Ca6Pb2NF (Fm-3m)

The starting structure is a calculated one from the Alexandria database (agm002164491).

The geometry is from HSE06 (our DFT code, 420 eV cutoff) under symmetry constraints. Single-point runs followed with PBEsol+D3(BJ)+SOC (VASP). Values from r2SCAN (our DFT code) follow a separate relaxation.

Computing times, on virtual CPUs of a shared AMD EPYC server
Method | k-points | One run
HSE06 (our DFT code) | 5×5×5 | 51 s on 4 CPUs
r2SCAN (our DFT code) | 5×5×5 | 31 s on 1 CPU
PBEsol+D3(BJ)+SOC (VASP) | 5×5×5 | not given
mBEEF (VASP) | 5×5×5 | not given
mBJ (VASP) | 5×5×5 | not given
B3PW91 (VASP) | 3×3×3 | not given
One run is the wall time to compute the 10-atom cell from scratch, at fixed geometry with those k-points, plus any analysis of its bands, orbitals and charges, which differs between methods. Semilocal runs correct the energies, forces and stresses of B3PW91 (VASP) for a coarse k-mesh, and a single run's time leaves them out.

The crystal is cubic (Fm-3m). Its primitive cell in JSON:
{"lattice_angstrom": [[0.0, 4.9332, 4.9332], [4.9332, 0.0, 4.9332], [4.9332, 4.9332, 0.0]], "species": ["N", "F", "Ca", "Ca", "Ca", "Ca", "Ca", "Ca", "Pb", "Pb"], "fractional": [[0.0, 0.0, 0.0], [0.5, 0.5, 0.5], [0.76, 0.24, 0.24], [0.24, 0.76, 0.76], [0.24, 0.76, 0.24], [0.76, 0.24, 0.76], [0.24, 0.24, 0.76], [0.76, 0.76, 0.24], [0.25, 0.25, 0.25], [0.75, 0.75, 0.75]]}

Property | Method and value
Band gap (eV) | HSE06 gives 0.65, r2SCAN gives 0.42, PBEsol+D3(BJ)+SOC gives 0.00
Formation energy (eV/atom) | HSE06 gives −1.274, r2SCAN gives −1.408
Volume per atom (Å³) | HSE06 gives 24.01, r2SCAN gives 23.73
Harmonic-mean electron mass (m_e) | r2SCAN gives 0.087
Harmonic-mean hole mass (m_e) | r2SCAN gives 0.09

In HSE06 the gap is direct. The hybrid B3PW91 in the program VASP disagrees on the band gap, giving 1.01 eV.

At 0 K, HSE06 finds no imaginary vibration at the zone centre, though the machine-learned potential SevenNet-0 finds it unstable, with imaginary vibration at the zone centre (down to 28i cm⁻¹).